Orthorhombic ZrNbGe4 from first principles

This crystal was derived from TiVGe4 (F222; itself made from TiSi2 by substitution) by replacing V by Nb, then replacing Ti by Zr.

Method
r2SCAN: meta-GGA DFT, gave the structure
PBEsol: plane-wave DFT, relaxed for itself
PET-MAD-S 1.6: machine-learned potential, relaxed for itself

Computing times, on virtual CPUs of a shared Intel Xeon (Granite Rapids) server
Method | k-points | One run
r2SCAN | 10×10×10 | 4.3 min on 2 CPUs
PBEsol | 10×10×10 | 2.9 min on 2 CPUs
r2SCAN+rVV10 | 10×10×10 | 4.5 min on 1 CPU
PET-MAD-S 1.6 | n/a | under 1 s on 1 CPU
One run is the wall time to compute the 6-atom cell from scratch, at fixed geometry with those k-points, plus any analysis of its bands, orbitals and charges, which differs between methods.

The density of states is a broadened average over interpolated bands, and can be 20% or more from the value at the Fermi level itself.

Structure
{"space_group": "F222 (No. 22)", "abc_angstrom": [5.153, 8.854, 8.996], "angles": [90, 90, 90], "sites": [["Zr", "4d", 0.25, 0.25, 0.75], ["Nb", "4b", 0, 0, 0.5], ["Ge", "8f", 0, 0.1599, 0], ["Ge", "8i", 0.25, 0.0918, 0.25]]}

Stability
At 0 K, PET-MAD-S 1.6 finds no imaginary vibration in a supercell of 48 atoms.

Properties
Property | Method and value
Formation energy (eV/atom) | r2SCAN gives −0.419, PBEsol gives −0.532, PET-MAD-S 1.6 gives −0.435
Volume per atom (Å³) | r2SCAN gives 17.10, PBEsol gives 16.70, PET-MAD-S 1.6 gives 17.11
Bulk modulus (GPa) | PET-MAD-S 1.6 gives 120
Density of states at E_F (states/eV per atom) | r2SCAN gives 0.30, PBEsol gives 0.31

It has no band gap in r2SCAN, and the states at the Fermi level are mainly Nb d, Ge p and Zr d.